Relaxed structures: Zr5InPb3

In Zr5InPb3, one In atom in 4 was replaced by Zn, Ga or Ge. All runs used one cell of 36 atoms, in which the atoms and the lattice relaxed.

Zn substituting for In in Zr5InPb3 (P63/mcm), 1 in 4, relaxed in r2SCAN:
{"group": "P-31m", "cell": {"a": 8.87, "c": 12.003}, "sites": [["In", "1b", 0, 0, 0.5], ["In", "2e", 0, 0, 0.2485], ["Pb", "6k", 0, 0.3822, 0.3735], ["Pb", "6k", 0, 0.3853, 0.8743], ["Zn", "1a", 0, 0, 0], ["Zr", "2c", "1/3", "2/3", 0], ["Zr", "2d", "1/3", "2/3", 0.5], ["Zr", "4h", "1/3", "2/3", 0.2501], ["Zr", "6k", 0, 0.2708, 0.1195], ["Zr", "6k", 0, 0.279, 0.6248]]}

Zn substituting for In in Zr5InPb3 (P63/mcm), 1 in 4, relaxed in PBEsol:
{"group": "P-31m", "cell": {"a": 8.785, "c": 11.877}, "sites": [["In", "1b", 0, 0, 0.5], ["In", "2e", 0, 0, 0.2484], ["Pb", "6k", 0, 0.3812, 0.3734], ["Pb", "6k", 0, 0.3843, 0.8742], ["Zn", "1a", 0, 0, 0], ["Zr", "2c", "1/3", "2/3", 0], ["Zr", "2d", "1/3", "2/3", 0.5], ["Zr", "4h", "1/3", "2/3", 0.2501], ["Zr", "6k", 0, 0.2722, 0.1197], ["Zr", "6k", 0, 0.2802, 0.6247]]}

Zn substituting for In in Zr5InPb3 (P63/mcm), 1 in 4, relaxed in HSE06:
{"group": "P-31m", "cell": {"a": 8.837, "c": 11.968}, "sites": [["In", "1b", 0, 0, 0.5], ["In", "2e", 0, 0, 0.2486], ["Pb", "6k", 0, 0.3827, 0.3737], ["Pb", "6k", 0, 0.3851, 0.8744], ["Zn", "1a", 0, 0, 0], ["Zr", "2c", "1/3", "2/3", 0], ["Zr", "2d", "1/3", "2/3", 0.5], ["Zr", "4h", "1/3", "2/3", 0.2499], ["Zr", "6k", 0, 0.2717, 0.1203], ["Zr", "6k", 0, 0.279, 0.6248]]}

Ga substituting for In in Zr5InPb3 (P63/mcm), 1 in 4, relaxed in r2SCAN:
{"group": "P-31m", "cell": {"a": 8.879, "c": 11.998}, "sites": [["Ga", "1a", 0, 0, 0], ["In", "1b", 0, 0, 0.5], ["In", "2e", 0, 0, 0.2495], ["Pb", "6k", 0, 0.382, 0.3735], ["Pb", "6k", 0, 0.3874, 0.8738], ["Zr", "2c", "1/3", "2/3", 0], ["Zr", "2d", "1/3", "2/3", 0.5], ["Zr", "4h", "1/3", "2/3", 0.2504], ["Zr", "6k", 0, 0.2699, 0.1185], ["Zr", "6k", 0, 0.2796, 0.6247]]}

Ga substituting for In in Zr5InPb3 (P63/mcm), 1 in 4, relaxed in PBEsol:
{"group": "P-31m", "cell": {"a": 8.793, "c": 11.872}, "sites": [["Ga", "1a", 0, 0, 0], ["In", "1b", 0, 0, 0.5], ["In", "2e", 0, 0, 0.2496], ["Pb", "6k", 0, 0.3809, 0.3733], ["Pb", "6k", 0, 0.3863, 0.8738], ["Zr", "2c", "1/3", "2/3", 0], ["Zr", "2d", "1/3", "2/3", 0.5], ["Zr", "4h", "1/3", "2/3", 0.2504], ["Zr", "6k", 0, 0.2712, 0.1186], ["Zr", "6k", 0, 0.2808, 0.6245]]}

Ga substituting for In in Zr5InPb3 (P63/mcm), 1 in 4, relaxed in HSE06:
{"group": "P-31m", "cell": {"a": 8.846, "c": 11.96}, "sites": [["Ga", "1a", 0, 0, 0], ["In", "1b", 0, 0, 0.5], ["In", "2e", 0, 0, 0.2494], ["Pb", "6k", 0, 0.3823, 0.3735], ["Pb", "6k", 0, 0.3876, 0.8738], ["Zr", "2c", "1/3", "2/3", 0], ["Zr", "2d", "1/3", "2/3", 0.5], ["Zr", "4h", "1/3", "2/3", 0.2504], ["Zr", "6k", 0, 0.2704, 0.1187], ["Zr", "6k", 0, 0.2795, 0.6248]]}

Ge substituting for In in Zr5InPb3 (P63/mcm), 1 in 4, relaxed in r2SCAN:
{"group": "P-31m", "cell": {"a": 8.881, "c": 11.995}, "sites": [["Ge", "1a", 0, 0, 0], ["In", "1b", 0, 0, 0.5], ["In", "2e", 0, 0, 0.2514], ["Pb", "6k", 0, 0.3814, 0.3732], ["Pb", "6k", 0, 0.3898, 0.8733], ["Zr", "2c", "1/3", "2/3", 0], ["Zr", "2d", "1/3", "2/3", 0.5], ["Zr", "4h", "1/3", "2/3", 0.2506], ["Zr", "6k", 0, 0.2681, 0.1177], ["Zr", "6k", 0, 0.2805, 0.6246]]}

Ge substituting for In in Zr5InPb3 (P63/mcm), 1 in 4, relaxed in PBEsol:
{"group": "P-31m", "cell": {"a": 8.795, "c": 11.865}, "sites": [["Ge", "1a", 0, 0, 0], ["In", "1b", 0, 0, 0.5], ["In", "2e", 0, 0, 0.2514], ["Pb", "6k", 0, 0.3803, 0.3728], ["Pb", "6k", 0, 0.3887, 0.8732], ["Zr", "2c", "1/3", "2/3", 0], ["Zr", "2d", "1/3", "2/3", 0.5], ["Zr", "4h", "1/3", "2/3", 0.2506], ["Zr", "6k", 0, 0.2693, 0.1176], ["Zr", "6k", 0, 0.2819, 0.6242]]}

Ge substituting for In in Zr5InPb3 (P63/mcm), 1 in 4, relaxed in HSE06:
{"group": "P-31m", "cell": {"a": 8.847, "c": 11.954}, "sites": [["Ge", "1a", 0, 0, 0], ["In", "1b", 0, 0, 0.5], ["In", "2e", 0, 0, 0.251], ["Pb", "6k", 0, 0.3818, 0.3732], ["Pb", "6k", 0, 0.3901, 0.8732], ["Zr", "2c", "1/3", "2/3", 0], ["Zr", "2d", "1/3", "2/3", 0.5], ["Zr", "4h", "1/3", "2/3", 0.2507], ["Zr", "6k", 0, 0.2684, 0.1175], ["Zr", "6k", 0, 0.2804, 0.6249]]}
